Relaxed structures: Ti2Cu3

In Ti2Cu3, a fraction x of the Cu atoms was replaced by Ag. Every composition used one cell of 10 atoms with 6 of these sites, and the atoms and the lattice relaxed.

Ti2Cu3 (I4/mmm), spin-polarized, relaxed in r2SCAN:
{"group": "I4/mmm", "cell": {"a": 3.099, "c": 14.211}, "sites": [["Cu", "2a", 0, 0, 0], ["Cu", "4e", 0, 0, 0.2062], ["Ti", "4e", 0, 0, 0.3951]]}

Ti2Cu3 (started in I4/mmm), spin-polarized, relaxed in HSE06:
{"group": "Fmmm", "cell": {"a": 4.385, "b": 4.386, "c": 14.466}, "sites": [["Cu", "4b", 0, 0, 0.5], ["Cu", "8i", 0, 0, 0.2936], ["Ti", "8i", 0, 0, 0.1047]]}

Ti2Cu3 (I4/mmm), spin-polarized, relaxed in HISS (doubtful):
{"group": "I4/mmm", "cell": {"a": 3.144, "c": 14.162}, "sites": [["Cu", "2a", 0, 0, 0], ["Cu", "4e", 0, 0, 0.2065], ["Ti", "4e", 0, 0, 0.3968]]}

Ti4Cu5Ag (Cmmm), spin-polarized, unstable to distortion according to a learned potential, relaxed in PBEsol:
{"group": "Cmmm", "cell": {"a": 4.387, "b": 14.527, "c": 4.386}, "sites": [["Ag", "2a", 0, 0, 0], ["Cu", "2c", 0, 0.5, 0.5], ["Cu", "4i", 0, 0.2079, 0], ["Cu", "4j", 0, 0.2933, 0.5], ["Ti", "4i", 0, 0.3896, 0], ["Ti", "4j", 0, 0.1108, 0.5]]}

Ti4Cu5Ag (Cmmm), spin-polarized, unstable to distortion according to a learned potential, relaxed in HSE06:
{"group": "Cmmm", "cell": {"a": 4.435, "b": 14.8, "c": 4.435}, "sites": [["Ag", "2a", 0, 0, 0], ["Cu", "2c", 0, 0.5, 0.5], ["Cu", "4i", 0, 0.2084, 0], ["Cu", "4j", 0, 0.2927, 0.5], ["Ti", "4i", 0, 0.3903, 0], ["Ti", "4j", 0, 0.1099, 0.5]]}

Ti4Cu5Ag (Cmmm), spin-polarized, unstable to distortion according to a learned potential, relaxed in HISS (doubtful):
{"group": "Cmmm", "cell": {"a": 4.435, "b": 14.94, "c": 4.434}, "sites": [["Ag", "2a", 0, 0, 0], ["Cu", "2c", 0, 0.5, 0.5], ["Cu", "4i", 0, 0.2095, 0], ["Cu", "4j", 0, 0.2913, 0.5], ["Ti", "4i", 0, 0.3899, 0], ["Ti", "4j", 0, 0.1101, 0.5]]}

Ti4Cu3Ag3 (Amm2), spin-polarized, not the ground state, unstable to distortion according to a learned potential, relaxed in PBEsol:
{"group": "Amm2", "cell": {"a": 4.483, "b": 4.484, "c": 14.993}, "sites": [["Ag", "2a", 0, 0, 0.0014], ["Ag", "2b", 0.5, 0, 0.2912], ["Ag", "2b", 0.5, 0, 0.5027], ["Cu", "2a", 0, 0, 0.2036], ["Cu", "2a", 0, 0, 0.7925], ["Cu", "2b", 0.5, 0, 0.7034], ["Ti", "2a", 0, 0, 0.3897], ["Ti", "2a", 0, 0, 0.6154], ["Ti", "2b", 0.5, 0, 0.1109], ["Ti", "2b", 0.5, 0, 0.8891]]}

Ti4Cu3Ag3 (Amm2), spin-polarized, not the ground state, unstable to distortion according to a learned potential, relaxed in HSE06:
{"group": "Amm2", "cell": {"a": 4.56, "b": 4.56, "c": 15.139}, "sites": [["Ag", "2a", 0, 0, 0.0013], ["Ag", "2b", 0.5, 0, 0.2909], ["Ag", "2b", 0.5, 0, 0.5023], ["Cu", "2a", 0, 0, 0.2044], ["Cu", "2a", 0, 0, 0.7919], ["Cu", "2b", 0.5, 0, 0.7043], ["Ti", "2a", 0, 0, 0.3909], ["Ti", "2a", 0, 0, 0.614], ["Ti", "2b", 0.5, 0, 0.1096], ["Ti", "2b", 0.5, 0, 0.8904]]}

Ti4Cu3Ag3 (Amm2), spin-polarized, not the ground state, unstable to distortion according to a learned potential, relaxed in HISS (doubtful):
{"group": "Amm2", "cell": {"a": 4.629, "b": 4.63, "c": 15.118}, "sites": [["Ag", "2a", 0, 0, 0.0021], ["Ag", "2b", 0.5, 0, 0.2902], ["Ag", "2b", 0.5, 0, 0.5032], ["Cu", "2a", 0, 0, 0.2056], ["Cu", "2a", 0, 0, 0.7904], ["Cu", "2b", 0.5, 0, 0.7055], ["Ti", "2a", 0, 0, 0.3905], ["Ti", "2a", 0, 0, 0.6134], ["Ti", "2b", 0.5, 0, 0.1091], ["Ti", "2b", 0.5, 0, 0.89]]}

Ti4CuAg5 (Amm2), spin-polarized, unstable to distortion according to a learned potential, relaxed in PBEsol:
{"group": "Amm2", "cell": {"a": 4.681, "b": 4.682, "c": 14.714}, "sites": [["Ag", "2a", 0, 0, 0.0029], ["Ag", "2a", 0, 0, 0.797], ["Ag", "2b", 0.5, 0, 0.2969], ["Ag", "2b", 0.5, 0, 0.5], ["Ag", "2b", 0.5, 0, 0.7002], ["Cu", "2a", 0, 0, 0.1989], ["Ti", "2a", 0, 0, 0.395], ["Ti", "2a", 0, 0, 0.6055], ["Ti", "2b", 0.5, 0, 0.1059], ["Ti", "2b", 0.5, 0, 0.8978]]}

Ti4CuAg5 (Amm2), spin-polarized, unstable to distortion according to a learned potential, relaxed in HSE06:
{"group": "Amm2", "cell": {"a": 4.765, "b": 4.766, "c": 14.869}, "sites": [["Ag", "2a", 0, 0, 0.0027], ["Ag", "2a", 0, 0, 0.7966], ["Ag", "2b", 0.5, 0, 0.2966], ["Ag", "2b", 0.5, 0, 0.5002], ["Ag", "2b", 0.5, 0, 0.7003], ["Cu", "2a", 0, 0, 0.1994], ["Ti", "2a", 0, 0, 0.3975], ["Ti", "2a", 0, 0, 0.6032], ["Ti", "2b", 0.5, 0, 0.1037], ["Ti", "2b", 0.5, 0, 0.8998]]}

Ti4CuAg5 (Amm2), spin-polarized, unstable to distortion according to a learned potential, relaxed in HISS (doubtful):
{"group": "Amm2", "cell": {"a": 4.785, "b": 4.785, "c": 15.116}, "sites": [["Ag", "2a", 0, 0, 0.0034], ["Ag", "2a", 0, 0, 0.795], ["Ag", "2b", 0.5, 0, 0.2951], ["Ag", "2b", 0.5, 0, 0.5014], ["Ag", "2b", 0.5, 0, 0.7008], ["Cu", "2a", 0, 0, 0.201], ["Ti", "2a", 0, 0, 0.3953], ["Ti", "2a", 0, 0, 0.605], ["Ti", "2b", 0.5, 0, 0.1053], ["Ti", "2b", 0.5, 0, 0.8976]]}

Ti2Ag3 (I4/mmm), spin-polarized, relaxed in PBEsol:
{"group": "I4/mmm", "cell": {"a": 3.358, "c": 14.739}, "sites": [["Ag", "2a", 0, 0, 0], ["Ag", "4e", 0, 0, 0.1998], ["Ti", "4e", 0, 0, 0.3983]]}

Ti2Ag3 (I4/mmm), spin-polarized, relaxed in HSE06:
{"group": "I4/mmm", "cell": {"a": 3.401, "c": 15.041}, "sites": [["Ag", "2a", 0, 0, 0], ["Ag", "4e", 0, 0, 0.2002], ["Ti", "4e", 0, 0, 0.4]]}

Ti2Ag3 (I4/mmm), spin-polarized, relaxed in HISS:
{"group": "I4/mmm", "cell": {"a": 3.437, "c": 15.139}, "sites": [["Ag", "2a", 0, 0, 0], ["Ag", "4e", 0, 0, 0.2012], ["Ti", "4e", 0, 0, 0.3983]]}
